Relaxed structures: CsSi

In CsSi, one Cs atom in 16 (12-fold site) was replaced by K or Rb. All runs used one cell of 32 atoms, in which the atoms and the lattice relaxed.

K substituting for Cs (12-fold site) in CsSi (I41/acd), 1 in 16, relaxed in PBEsol (GPAW):
32
Lattice="0 -0.038 11.1413 -11.1725 0 0 5.5863 -9.1062 5.6012" pbc="T T T"
Si -10.119 -0.849 0.642
K -7.058 -2.281 2.793
Cs -1.588 -2.281 2.793
Cs -9.819 -0.05 4.222
Cs -4.243 -4.571 4.273
Si -0.627 -5.414 4.548
Si 1.054 -3.713 4.944
Si -4.567 -0.911 4.882
Si -1.021 -3.7 6.216
Si -6.642 -0.917 6.164
Si 4.959 -8.255 6.639
Si 0.645 -5.413 6.62
Cs 1.343 -9.098 6.914
Cs -6.933 -4.575 6.935
Cs -2.79 -6.837 7.174
Cs -9.59 -2.3 8.364
Cs -4.02 -2.3 8.364
Cs 2.788 -6.844 9.602
Cs -1.342 -4.58 9.834
Si -0.671 -8.319 10.075
Si -4.98 -5.405 10.186
Si -1.021 -0.901 10.512
Si -6.642 -3.684 10.563
Si -4.567 -3.689 11.845
Si 0.606 -8.301 12.143
Si -6.257 -5.388 12.254
Cs 4.245 -9.127 12.494
Cs 1.353 -4.551 12.505
Cs -2.798 -6.863 12.727
Cs 2.796 -6.87 15.155
Cs -1.346 -9.131 15.394
Si -4.941 -8.294 15.708

Rb substituting for Cs (12-fold site) in CsSi (I41/acd), 1 in 16, relaxed in PBEsol (GPAW):
32
Lattice="0 -0.0141 11.1725 -11.1764 0 0 5.5882 -9.1055 5.5976" pbc="T T T"
Si -10.123 -0.851 0.646
Rb -7.141 -2.278 2.796
Cs -1.581 -2.278 2.796
Cs -9.832 -0.017 4.241
Cs -4.245 -4.56 4.258
Si -0.629 -5.407 4.553
Si 1.053 -3.706 4.946
Si -4.565 -0.883 4.921
Si -1.019 -3.693 6.222
Si -6.638 -0.883 6.203
Si 4.959 -8.255 6.637
Si 0.647 -5.407 6.624
Cs 1.343 -9.102 6.931
Cs -6.929 -4.565 6.941
Cs -2.79 -6.827 7.174
Cs -9.592 -2.285 8.382
Cs -4.017 -2.285 8.382
Cs 2.79 -6.834 9.609
Cs -1.343 -4.563 9.84
Si -0.659 -8.282 10.116
Si -4.968 -5.401 10.177
Si -1.019 -0.878 10.542
Si -6.638 -3.687 10.561
Si -4.565 -3.687 11.844
Si 0.62 -8.275 12.185
Si -6.247 -5.393 12.246
Cs 4.245 -9.113 12.522
Cs 1.344 -4.554 12.523
Cs -2.798 -6.841 12.753
Cs 2.798 -6.849 15.188
Cs -1.341 -9.111 15.421
Si -4.941 -8.269 15.738
